Relaxed structures: TaCo2Cu

In TaCo2Cu, one Ta atom in 8 was replaced by Sc, Mn or Nb. All runs used one cell of 32 atoms, in which the atoms and the lattice relaxed.

Sc substituting for Ta in TaCo2Cu (Fm-3m), 1 in 8, relaxed in PBEsol (VASP):
{"group": "Fm-3m", "cell": {"a": 11.557}, "sites": [["Co", "32f", 0.1249, 0.1249, 0.3751], ["Co", "32f", 0.1268, 0.1268, 0.1268], ["Cu", "8c", 0.25, 0.25, 0.25], ["Cu", "24e", 0, 0, 0.2497], ["Sc", "4a", 0, 0, 0], ["Ta", "4b", 0, 0, 0.5], ["Ta", "24d", 0, 0.25, 0.25]]}

Mn substituting for Ta in TaCo2Cu (Fm-3m), 1 in 8, spin-polarized, relaxed in PBEsol (VASP):
{"group": "Fm-3m", "cell": {"a": 11.494}, "sites": [["Co", "32f", 0.122, 0.122, 0.122], ["Co", "32f", 0.1249, 0.1249, 0.3751], ["Cu", "8c", 0.25, 0.25, 0.25], ["Cu", "24e", 0, 0, 0.2501], ["Mn", "4a", 0, 0, 0], ["Ta", "4b", 0, 0, 0.5], ["Ta", "24d", 0, 0.25, 0.25]]}

Nb substituting for Ta in TaCo2Cu (Fm-3m), 1 in 8, relaxed in PBEsol (VASP):
{"group": "Fm-3m", "cell": {"a": 11.544}, "sites": [["Co", "32f", 0.125, 0.125, 0.125], ["Co", "32f", 0.125, 0.125, 0.375], ["Cu", "8c", 0.25, 0.25, 0.25], ["Cu", "24e", 0, 0, 0.25], ["Nb", "4a", 0, 0, 0], ["Ta", "4b", 0, 0, 0.5], ["Ta", "24d", 0, 0.25, 0.25]]}
